Relaxed structures: In2AlTe4

In In2AlTe4, one In atom in 8 was replaced by Zn, Ge or Bi. All runs used one cell of 28 atoms, in which the atoms and the lattice relaxed.

In2AlTe4 (I-42m), relaxed in HSE06 (our DFT code) (doubtful: it relaxed to a cell whose proportions differ from the given one's by over 8%):
{"group": "I-42m", "cell": {"a": 6.878, "c": 10.913}, "sites": [["Al", "2a", 0, 0, 0], ["In", "4d", 0, 0.5, 0.25], ["Te", "8i", 0.2425, 0.2425, 0.8942]]}

In2AlTe4 (I-42m), relaxed in LDA (CP2K):
{"group": "I-42m", "cell": {"a": 6.859, "c": 9.921}, "sites": [["Al", "2a", 0, 0, 0], ["In", "4d", 0, 0.5, 0.25], ["Te", "8i", 0.2488, 0.2488, 0.404]]}

Zn substituting for In in In2AlTe4 (I-42m), 1 in 8, relaxed in PBEsol (our DFT code):
{"group": "I-4", "cell": {"a": 8.901, "c": 23.956}, "sites": [["Al", "8g", 0.2437, 0.7468, 0.3727], ["In", "2a", 0, 0, 0], ["In", "2b", 0, 0, 0.5], ["In", "2d", 0, 0.5, 0.75], ["In", "4e", 0, 0, 0.2471], ["In", "4f", 0, 0.5, 0.5028], ["Te", "8g", 0.0082, 0.2459, 0.9227], ["Te", "8g", 0.0099, 0.7315, 0.1808], ["Te", "8g", 0.0128, 0.7533, 0.6754], ["Te", "8g", 0.0157, 0.2503, 0.4263], ["Zn", "2c", 0, 0.5, 0.25]]}

Zn substituting for In in In2AlTe4 (I-42m), 1 in 8, relaxed in r2SCAN (our DFT code):
{"group": "I-4", "cell": {"a": 9.201, "c": 23.711}, "sites": [["Al", "8g", 0.2452, 0.7456, 0.3727], ["In", "2a", 0, 0, 0], ["In", "2b", 0, 0, 0.5], ["In", "2d", 0, 0.5, 0.75], ["In", "4e", 0, 0, 0.2462], ["In", "4f", 0, 0.5, 0.502], ["Te", "8g", 0.0009, 0.7312, 0.1821], ["Te", "8g", 0.0013, 0.7581, 0.9252], ["Te", "8g", 0.0013, 0.7498, 0.6777], ["Te", "8g", 0.0044, 0.2458, 0.4276], ["Zn", "2c", 0, 0.5, 0.25]]}

Zn substituting for In in In2AlTe4 (I-42m), 1 in 8, relaxed in HSE06 (our DFT code):
{"group": "I-4", "cell": {"a": 9.265, "c": 23.482}, "sites": [["Al", "8g", 0.2465, 0.2528, 0.1271], ["In", "2a", 0, 0, 0], ["In", "2b", 0, 0, 0.5], ["In", "2d", 0, 0.5, 0.75], ["In", "4e", 0, 0, 0.2463], ["In", "4f", 0, 0.5, 0.5006], ["Te", "8g", 0.0005, 0.2514, 0.6789], ["Te", "8g", 0.0014, 0.2414, 0.4269], ["Te", "8g", 0.0016, 0.2667, 0.1821], ["Te", "8g", 0.0026, 0.7588, 0.9257], ["Zn", "2c", 0, 0.5, 0.25]]}

Zn substituting for In in In2AlTe4 (I-42m), 1 in 8, relaxed in LDA (CP2K):
{"group": "I-4", "cell": {"a": 8.789, "c": 23.973}, "sites": [["Al", "8g", 0.244, 0.747, 0.3727], ["In", "2a", 0, 0, 0], ["In", "2b", 0, 0, 0.5], ["In", "2d", 0, 0.5, 0.75], ["In", "4e", 0, 0, 0.2473], ["In", "4f", 0, 0.5, 0.5029], ["Te", "8g", 0.01, 0.2466, 0.9223], ["Te", "8g", 0.011, 0.7321, 0.1808], ["Te", "8g", 0.0145, 0.7534, 0.6754], ["Te", "8g", 0.017, 0.2509, 0.4261], ["Zn", "2c", 0, 0.5, 0.25]]}

Ge substituting for In in In2AlTe4 (I-42m), 1 in 8, relaxed in PBEsol (our DFT code):
{"group": "I-4", "cell": {"a": 9.79, "c": 19.687}, "sites": [["Al", "8g", 0.2494, 0.2498, 0.1261], ["Ge", "2c", 0, 0.5, 0.25], ["In", "2a", 0, 0, 0], ["In", "2b", 0, 0, 0.5], ["In", "2d", 0, 0.5, 0.75], ["In", "4e", 0, 0, 0.2476], ["In", "4f", 0, 0.5, 0.0015], ["Te", "8g", 0.0002, 0.2535, 0.9229], ["Te", "8g", 0.0002, 0.7529, 0.6738], ["Te", "8g", 0.0005, 0.2504, 0.1752], ["Te", "8g", 0.0009, 0.2506, 0.4223]]}

Ge substituting for In in In2AlTe4 (I-42m), 1 in 8, relaxed in r2SCAN (our DFT code) (doubtful: it relaxed to a cell whose proportions differ from the given one's by over 8%):
{"group": "I-4", "cell": {"a": 9.673, "c": 21.964}, "sites": [["Al", "8g", 0.2495, 0.2499, 0.6258], ["Ge", "2c", 0, 0.5, 0.25], ["In", "2a", 0, 0, 0], ["In", "2b", 0, 0, 0.5], ["In", "2d", 0, 0.5, 0.75], ["In", "4e", 0, 0, 0.2476], ["In", "4f", 0, 0.5, 0.0002], ["Te", "8g", 0.0048, 0.2428, 0.6783], ["Te", "8g", 0.0053, 0.7452, 0.4274], ["Te", "8g", 0.0056, 0.742, 0.9266], ["Te", "8g", 0.0066, 0.247, 0.178]]}

Ge substituting for In in In2AlTe4 (I-42m), 1 in 8, relaxed in LDA (CP2K):
{"group": "I-4", "cell": {"a": 9.654, "c": 19.996}, "sites": [["Al", "8g", 0.2495, 0.2498, 0.126], ["Ge", "2c", 0, 0.5, 0.25], ["In", "2a", 0, 0, 0], ["In", "2b", 0, 0, 0.5], ["In", "2d", 0, 0.5, 0.75], ["In", "4e", 0, 0, 0.2478], ["In", "4f", 0, 0.5, 0.0015], ["Te", "8g", 0.0008, 0.7503, 0.1749], ["Te", "8g", 0.0013, 0.2539, 0.9233], ["Te", "8g", 0.0014, 0.7531, 0.6741], ["Te", "8g", 0.002, 0.2509, 0.4225]]}

Bi substituting for In in In2AlTe4 (I-42m), 1 in 8, relaxed in PBEsol (our DFT code) (doubtful):
{"group": "I-4", "cell": {"a": 10.025, "c": 18.745}, "sites": [["Al", "8g", 0.2444, 0.752, 0.875], ["Bi", "2c", 0, 0.5, 0.25], ["In", "2a", 0, 0, 0], ["In", "2b", 0, 0, 0.5], ["In", "2d", 0, 0.5, 0.75], ["In", "4e", 0, 0, 0.2617], ["In", "4f", 0, 0.5, 0.0073], ["Te", "8g", 0.0004, 0.7414, 0.9264], ["Te", "8g", 0.0019, 0.228, 0.1734], ["Te", "8g", 0.0024, 0.2511, 0.6686], ["Te", "8g", 0.0028, 0.7379, 0.4125]]}

Bi substituting for In in In2AlTe4 (I-42m), 1 in 8, relaxed in r2SCAN (our DFT code) (doubtful: it relaxed to a cell whose proportions differ from the given one's by over 8%):
{"group": "I-4", "cell": {"a": 9.962, "c": 20.933}, "sites": [["Al", "8g", 0.2468, 0.7492, 0.8757], ["Bi", "2c", 0, 0.5, 0.25], ["In", "2a", 0, 0, 0], ["In", "2b", 0, 0, 0.5], ["In", "2d", 0, 0.5, 0.75], ["In", "4e", 0, 0, 0.2558], ["In", "4f", 0, 0.5, 0.002], ["Te", "8g", 0.0078, 0.741, 0.9286], ["Te", "8g", 0.0085, 0.2455, 0.6754], ["Te", "8g", 0.01, 0.2323, 0.1771], ["Te", "8g", 0.0103, 0.7412, 0.4249]]}

Bi substituting for In in In2AlTe4 (I-42m), 1 in 8, relaxed in r2SCAN-L (VASP):
{"group": "I-4", "cell": {"a": 10.061, "c": 20.177}, "sites": [["Al", "8g", 0.2438, 0.7523, 0.8744], ["Bi", "2c", 0, 0.5, 0.25], ["In", "2a", 0, 0, 0], ["In", "2b", 0, 0, 0.5], ["In", "2d", 0, 0.5, 0.75], ["In", "4e", 0, 0, 0.2633], ["In", "4f", 0, 0.5, 0.0094], ["Te", "8g", 0.008, 0.2505, 0.6713], ["Te", "8g", 0.0084, 0.7308, 0.4119], ["Te", "8g", 0.0087, 0.7399, 0.9312], ["Te", "8g", 0.0094, 0.225, 0.1791]]}

Bi substituting for In in In2AlTe4 (I-42m), 1 in 8, relaxed in HSE06 (our DFT code) (doubtful: it relaxed to a cell whose proportions differ from the given one's by over 8%):
{"group": "I-4", "cell": {"a": 9.957, "c": 20.846}, "sites": [["Al", "8g", 0.244, 0.7542, 0.874], ["Bi", "2c", 0, 0.5, 0.25], ["In", "2a", 0, 0, 0], ["In", "2b", 0, 0, 0.5], ["In", "2d", 0, 0.5, 0.75], ["In", "4e", 0, 0, 0.2637], ["In", "4f", 0, 0.5, 0.0103], ["Te", "8g", 0.0081, 0.7286, 0.4119], ["Te", "8g", 0.0087, 0.2243, 0.1813], ["Te", "8g", 0.0093, 0.2505, 0.6725], ["Te", "8g", 0.0104, 0.7408, 0.9331]]}

Bi substituting for In in In2AlTe4 (I-42m), 1 in 8, relaxed in LDA (CP2K):
{"group": "I-4", "cell": {"a": 9.898, "c": 19.029}, "sites": [["Al", "8g", 0.2439, 0.7497, 0.8755], ["Bi", "2c", 0, 0.5, 0.25], ["In", "2a", 0, 0, 0], ["In", "2b", 0, 0, 0.5], ["In", "2d", 0, 0.5, 0.75], ["In", "4e", 0, 0, 0.259], ["In", "4f", 0, 0.5, 0.0064], ["Te", "8g", 0.0008, 0.2521, 0.6703], ["Te", "8g", 0.0012, 0.2572, 0.9265], ["Te", "8g", 0.0017, 0.2305, 0.1721], ["Te", "8g", 0.0034, 0.7458, 0.417]]}
